Relaxed structures: BeO

In BeO, one Be atom in 16 was replaced by As or Se. All runs used one cell of 32 atoms, in which the atoms and the lattice relaxed.

As substituting for Be in BeO (P42/mnm), 1 in 16, spin-polarized, relaxed in HSE06 (VASP):
32
Lattice="-4.8147 -4.7994 0 4.6749 -4.6601 0 -0.0699 -4.7297 5.4151" pbc="T T T"
Be -3.331 -6.352 1.331
O -1.59 -6.262 1.339
Be -1.811 -8.008 1.351
O 3.241 -6.186 1.392
Be 1.587 -6.136 1.406
Be -1.476 -3.19 1.392
O 1.362 -3.231 1.378
O 1.548 -7.841 1.545
O -0.981 -8.607 2.645
Be -0.942 -10.314 2.722
O 0.771 -10.292 2.693
Be 0.699 -8.636 2.724
Be -0.872 -5.584 2.678
O 0.841 -5.563 2.708
Be 0.769 -3.907 2.676
O -0.911 -3.877 2.755
O -3.196 -7.911 3.856
Be 1.517 -10.865 3.994
O 1.292 -7.961 4.022
Be -1.546 -7.92 4.008
Be 2.934 -7.939 4.049
O -1.503 -6.256 4.009
O -1.66 -10.991 4.062
Be 1.413 -6.282 4.069
As 0.444 -12.897 5.408
Be -0.971 -10.342 5.408
O 0.84 -10.286 5.408
O 3.224 -8.754 5.408
O -1.004 -8.609 5.408
Be 0.711 -8.615 5.408
O 0.694 -5.895 5.408
Be -0.912 -5.644 5.408

As substituting for Be in BeO (P42/mnm), 1 in 16, spin-polarized, relaxed in PBEsol (VASP):
32
Lattice="-4.815 -4.8053 0 4.6801 -4.6707 0 -0.0674 -4.738 5.4484" pbc="T T T"
Be -3.326 -6.357 1.343
Be -1.799 -8.011 1.366
O -1.586 -6.273 1.35
Be 1.582 -6.155 1.416
O 3.247 -6.196 1.396
Be -1.481 -3.198 1.402
O 1.365 -3.238 1.376
O 1.551 -7.851 1.587
Be -0.937 -10.331 2.736
O 0.776 -10.311 2.708
O -0.978 -8.621 2.663
Be 0.704 -8.65 2.746
Be -0.87 -5.593 2.698
O 0.843 -5.573 2.726
Be 0.772 -3.912 2.687
O -0.911 -3.883 2.77
O -3.196 -7.918 3.847
Be 1.514 -10.893 4.018
Be -1.549 -7.936 4.032
O -1.501 -6.263 4.037
O -1.654 -11.011 4.083
O 1.298 -7.976 4.057
Be 2.949 -7.944 4.067
Be 1.422 -6.29 4.09
As 0.446 -12.939 5.441
Be -0.957 -10.366 5.441
O 0.841 -10.306 5.441
O 3.254 -8.764 5.441
O -1.01 -8.625 5.441
Be 0.709 -8.626 5.441
O 0.7 -5.902 5.441
Be -0.911 -5.663 5.441

As substituting for Be in BeO (P42/mnm), 1 in 16, spin-polarized, relaxed in r2SCAN (VASP):
32
Lattice="-4.8277 -4.8142 0 4.6865 -4.6734 0 -0.0706 -4.7438 5.4318" pbc="T T T"
Be -3.344 -6.369 1.335
O -1.595 -6.276 1.342
Be -1.812 -8.037 1.355
Be 1.586 -6.15 1.411
O 3.248 -6.201 1.396
Be -1.48 -3.2 1.398
O 1.367 -3.244 1.38
O 1.553 -7.864 1.561
Be -0.95 -10.346 2.731
O 0.772 -10.324 2.7
Be 0.701 -8.661 2.736
O -0.985 -8.63 2.655
Be -0.879 -5.602 2.686
O 0.843 -5.58 2.717
Be 0.772 -3.917 2.681
O -0.914 -3.886 2.762
O -3.204 -7.934 3.856
Be 1.516 -10.894 4.006
O 1.297 -7.988 4.037
Be -1.55 -7.944 4.019
O -1.509 -6.271 4.021
O -1.665 -11.02 4.075
Be 2.945 -7.966 4.062
Be 1.413 -6.299 4.082
As 0.457 -12.946 5.424
Be -0.983 -10.37 5.424
O 0.842 -10.314 5.424
O 3.239 -8.779 5.424
O -1.01 -8.63 5.424
Be 0.712 -8.639 5.424
O 0.691 -5.924 5.424
Be -0.917 -5.664 5.424

Se substituting for Be in BeO (P42/mnm), 1 in 16, relaxed in HSE06 (VASP):
32
Lattice="-4.8424 -4.7937 0 4.7008 -4.6535 0 -0.0708 -4.7236 5.4197" pbc="T T T"
O 0.801 -5.602 0.011
Be -0.975 -5.535 0.011
Be 3.723 -5.464 0.011
Se -3.573 -4.1 0.011
Be 0.795 -3.882 0.011
O 3.327 -3.936 0.011
O -0.872 -3.762 0.011
O 0.646 -1.252 0.011
Be -1.759 -7.977 1.339
Be -3.379 -6.419 1.382
O -1.633 -6.228 1.355
Be 1.495 -6.125 1.408
O 3.17 -6.105 1.415
O 1.381 -3.247 1.407
Be -1.472 -3.1 1.425
O 1.528 -7.791 1.584
Be -1.009 -10.254 2.743
O 0.717 -10.278 2.686
Be 0.661 -8.606 2.75
O -0.992 -8.549 2.688
Be -0.938 -5.53 2.698
Be 0.732 -3.882 2.691
O 0.788 -5.554 2.755
O -0.921 -3.825 2.753
O -3.244 -7.861 3.857
Be 1.424 -10.849 4.033
O 1.311 -7.97 4.034
Be -1.542 -7.824 4.016
O -1.602 -6.175 4.026
O -1.704 -10.952 4.086
Be 3.013 -7.907 4.102
Be 1.393 -6.349 4.059

Se substituting for Be in BeO (P42/mnm), 1 in 16, relaxed in PBEsol (VASP):
32
Lattice="-4.8481 -4.7972 0 4.711 -4.6617 0 -0.0685 -4.7294 5.4505" pbc="T T T"
O 0.802 -5.617 0.011
Be -0.977 -5.535 0.011
Be 3.723 -5.472 0.011
Se -3.58 -4.11 0.011
Be 0.806 -3.89 0.011
O 3.335 -3.94 0.011
O -0.869 -3.766 0.011
O 0.649 -1.242 0.011
Be -1.753 -7.983 1.349
Be -3.37 -6.417 1.397
O -1.633 -6.234 1.366
Be 1.496 -6.139 1.416
O 3.179 -6.114 1.42
O 1.384 -3.248 1.408
Be -1.477 -3.11 1.433
O 1.536 -7.802 1.622
O 0.723 -10.293 2.703
O -0.991 -8.561 2.702
Be -0.937 -5.538 2.716
Be 0.736 -3.886 2.703
Be -1.005 -10.267 2.756
Be 0.667 -8.616 2.769
O 0.791 -5.563 2.769
O -0.922 -3.831 2.77
O -3.244 -7.87 3.85
Be -1.545 -7.84 4.039
O -1.701 -10.964 4.106
Be 1.428 -10.868 4.056
O 1.315 -7.978 4.064
Be 3.027 -7.916 4.123
Be 1.409 -6.349 4.075
O -1.601 -6.182 4.052

Se substituting for Be in BeO (P42/mnm), 1 in 16, relaxed in r2SCAN (VASP):
32
Lattice="-4.8593 -4.8021 0 4.7183 -4.6628 0 -0.0705 -4.7325 5.4384" pbc="T T T"
Be -0.975 -5.553 0.011
O 0.81 -5.616 0.011
Be 3.731 -5.472 0.011
Se -3.588 -4.1 0.011
Be 0.796 -3.887 0.011
O 3.336 -3.944 0.011
O -0.872 -3.768 0.011
O 0.649 -1.248 0.011
Be -1.759 -7.994 1.342
Be -3.393 -6.428 1.39
O -1.635 -6.239 1.36
Be 1.499 -6.138 1.414
O 3.184 -6.117 1.419
O 1.383 -3.25 1.407
Be -1.474 -3.109 1.431
O 1.534 -7.805 1.608
O 0.723 -10.298 2.697
O -0.995 -8.565 2.697
Be -0.944 -5.544 2.708
Be 0.736 -3.888 2.695
Be -1.015 -10.277 2.752
Be 0.665 -8.62 2.765
O 0.794 -5.566 2.763
O -0.924 -3.832 2.763
O -3.255 -7.875 3.852
Be 1.428 -10.87 4.046
Be -1.545 -7.842 4.029
O -1.605 -6.187 4.041
O -1.705 -10.972 4.1
O 1.312 -7.983 4.053
Be 3.03 -7.924 4.118
Be 1.396 -6.359 4.07
